Relaxed structures: Ru2GeSi

In Ru2GeSi, every Ru atom was replaced by Co, Pd or Ir. Each began in the structure of Ru2GeSi, and the atoms and the lattice relaxed within its symmetry.

Ru2GeSi (P4/mmm), relaxed in PBEsol (VASP):
{"group": "P4/mmm", "cell": {"a": 2.951, "c": 5.935}, "sites": [["Ge", "1d", 0.5, 0.5, 0.5], ["Ru", "2g", 0, 0, 0.2414], ["Si", "1c", 0.5, 0.5, 0]]}

Co2GeSi (P4/mmm), spin-polarized, unstable to distortion according to a learned potential, relaxed in PBEsol (VASP):
{"group": "P4/mmm", "cell": {"a": 2.729, "c": 6.036}, "sites": [["Co", "2g", 0, 0, 0.2244], ["Ge", "1d", 0.5, 0.5, 0.5], ["Si", "1c", 0.5, 0.5, 0]]}

Pd2GeSi (P4/mmm), relaxed in PBEsol (VASP):
{"group": "P4/mmm", "cell": {"a": 2.974, "c": 6.674}, "sites": [["Ge", "1d", 0.5, 0.5, 0.5], ["Pd", "2g", 0, 0, 0.2119], ["Si", "1c", 0.5, 0.5, 0]]}

Co2GeSi (P4/mmm), held on the lattice of Ru2GeSi, spin-polarized, relaxed in PBEsol (VASP):
{"group": "P4/mmm", "cell": {"a": 2.951, "c": 5.935}, "sites": [["Co", "2g", 0, 0, 0.2229], ["Ge", "1d", 0.5, 0.5, 0.5], ["Si", "1c", 0.5, 0.5, 0]]}
